Relaxed structures: CdZn3S3Se

In CdZn3S3Se, every Zn atom was replaced by Be, Mg or Hg. Each began in the structure of CdZn3S3Se, and the atoms and the lattice relaxed within its symmetry.

CdZn3S3Se (Amm2), relaxed in LAK (VASP):
{"group": "Amm2", "cell": {"a": 3.975, "b": 8.04, "c": 11.332}, "sites": [["Cd", "2b", 0.5, 0, 0.4867], ["S", "2a", 0, 0, 0.1285], ["S", "4e", 0.5, 0.233, 0.8692], ["Se", "2a", 0, 0, 0.6353], ["Zn", "2b", 0.5, 0, 0.0043], ["Zn", "4d", 0, 0.246, 0.2534]]}

CdBe3S3Se (Amm2), relaxed in PBEsol (VASP):
{"group": "Amm2", "cell": {"a": 3.6, "b": 7.404, "c": 10.463}, "sites": [["Be", "2b", 0.5, 0, 0.0016], ["Be", "4d", 0, 0.2469, 0.254], ["Cd", "2b", 0.5, 0, 0.4837], ["S", "2a", 0, 0, 0.1281], ["S", "4e", 0.5, 0.2218, 0.8641], ["Se", "2a", 0, 0, 0.6503]]}

CdBe3S3Se (Amm2), relaxed in LAK (VASP):
{"group": "Amm2", "cell": {"a": 3.65, "b": 7.538, "c": 10.662}, "sites": [["Be", "2b", 0.5, 0, 0.0013], ["Be", "4d", 0, 0.2482, 0.7545], ["Cd", "2b", 0.5, 0, 0.4835], ["S", "2a", 0, 0, 0.1276], ["S", "4e", 0.5, 0.222, 0.8643], ["Se", "2a", 0, 0, 0.6499]]}

CdMg3S3Se (Amm2), relaxed in r2SCAN (VASP):
{"group": "Amm2", "cell": {"a": 4.084, "b": 8.196, "c": 11.524}, "sites": [["Cd", "2b", 0.5, 0, 0.4926], ["Mg", "2b", 0.5, 0, 0.0006], ["Mg", "4d", 0, 0.2407, 0.2533], ["S", "2a", 0, 0, 0.1246], ["S", "4e", 0.5, 0.2417, 0.8712], ["Se", "2a", 0, 0, 0.6331]]}

CdMg3S3Se (Amm2), relaxed in PBEsol (VASP):
{"group": "Amm2", "cell": {"a": 4.08, "b": 8.17, "c": 11.478}, "sites": [["Cd", "2b", 0.5, 0, 0.4928], ["Mg", "2b", 0.5, 0, 0.0006], ["Mg", "4d", 0, 0.2399, 0.2535], ["S", "2a", 0, 0, 0.124], ["S", "4e", 0.5, 0.2428, 0.8717], ["Se", "2a", 0, 0, 0.6323]]}

CdMg3S3Se (Amm2), relaxed in LAK (VASP):
{"group": "Amm2", "cell": {"a": 4.103, "b": 8.243, "c": 11.596}, "sites": [["Cd", "2b", 0.5, 0, 0.493], ["Mg", "2b", 0.5, 0, 0.0001], ["Mg", "4d", 0, 0.2405, 0.2532], ["S", "2a", 0, 0, 0.1246], ["S", "4e", 0.5, 0.2405, 0.8704], ["Se", "2a", 0, 0, 0.635]]}

CdHg3S3Se (Amm2), relaxed in r2SCAN (VASP):
{"group": "Amm2", "cell": {"a": 4.237, "b": 8.464, "c": 11.975}, "sites": [["Cd", "2b", 0.5, 0, 0.4935], ["Hg", "2b", 0.5, 0, 0.0006], ["Hg", "4d", 0, 0.244, 0.2531], ["S", "2a", 0, 0, 0.1243], ["S", "4e", 0.5, 0.2498, 0.8757], ["Se", "2a", 0, 0, 0.6241]]}

CdHg3S3Se (Amm2), relaxed in PBEsol (VASP):
{"group": "Amm2", "cell": {"a": 4.2, "b": 8.395, "c": 11.879}, "sites": [["Cd", "2b", 0.5, 0, 0.4932], ["Hg", "2b", 0.5, 0, 0.0007], ["Hg", "4d", 0, 0.2436, 0.2532], ["S", "2a", 0, 0, 0.1243], ["S", "4e", 0.5, 0.2495, 0.8756], ["Se", "2a", 0, 0, 0.6242]]}

CdHg3S3Se (Amm2), relaxed in LAK (VASP):
{"group": "Amm2", "cell": {"a": 4.314, "b": 8.619, "c": 12.182}, "sites": [["Cd", "2b", 0.5, 0, 0.4928], ["Hg", "2b", 0.5, 0, 0.0012], ["Hg", "4d", 0, 0.246, 0.2527], ["S", "2a", 0, 0, 0.1251], ["S", "4e", 0.5, 0.2498, 0.3762], ["Se", "2a", 0, 0, 0.6231]]}
